Monoclinic Hf2ZrO from first principles

The starting structure is a calculated one from the Alexandria database (agm005682950).

Our DFT code relaxed the cell in r2SCAN, with our DFT code's soft PAW datasets, plane waves to 500 eV, Gaussian smearing of 0.1 eV. A copy was also relaxed with the hybrid HSE06 (our DFT code), PBEsol (our DFT code) and the machine-learned potential MACE-MPA-0.

Computing times, on virtual CPUs of a shared AMD EPYC server
Method | k-points | One run
r2SCAN (our DFT code) | 8×8×7 | 4.3 min on 1 CPU
r2SCAN (VASP) | 8×8×7 | not given
PBEsol (our DFT code) | 8×8×7 | 2.7 min on 1 CPU
v2-sregTM (VASP) | 8×8×7 | not given
r2SCAN+D3(BJ) (our DFT code) | 8×8×7 | 2.3 min on 1 CPU
HISS (our DFT code) | 7×7×6 | 1.9 min on 8 CPUs
HSE06 (our DFT code) | 7×7×6 | 1.7 min on 8 CPUs
MACE-MPA-0 | n/a | under 1 s on 1 CPU
One run is the wall time to compute the 8-atom cell from scratch, at fixed geometry with those k-points, plus any analysis of its bands, orbitals and charges, which differs between methods.

HSE06 tends to make a metal's bands too wide and its moments too large, so a GGA is often nearer to measurement. The density of states is a broadened average over interpolated bands, and can be 20% or more from the value at the Fermi level itself. The k-mesh alone can make changes of about 3% in the density of states, so its trend here is hardly resolved.

Property | Method and value
Formation energy (eV/atom) | r2SCAN gives −1.482, HSE06 gives −1.424, PBEsol gives −1.436, MACE-MPA-0 gives −1.439
Volume per atom (Å³) | r2SCAN gives 17.42, HSE06 gives 17.45, PBEsol gives 16.99, MACE-MPA-0 gives 17.53
Bulk modulus (GPa) | MACE-MPA-0 gives 163
Density of states at E_F (states/eV per atom) | r2SCAN gives 0.30, HSE06 gives 0.22, PBEsol gives 0.35

It has no band gap in r2SCAN, and the states at the Fermi level are mainly Hf d and Zr d. It has none in HISS or HSE06 either.

At 0 K, MACE-MPA-0 finds no imaginary vibration in a supercell of 64 atoms.

The crystal is monoclinic (Cc). Its primitive cell in POSCAR format:
Hf2ZrO
1.0
2.787 -4.8532 0.0002
5.5965 0.0035 0.0002
-2.8055 1.6229 5.13
O Zr Hf
2 2 4
Direct
0.3256 0.8319 0.2495
0.8319 0.3256 0.7495
0.5789 0.7428 0.9988
0.7428 0.5789 0.4988
0.9204 0.0803 0
0.0803 0.9204 0.5
0.4202 0.2393 0.4996
0.2393 0.4202 0.9996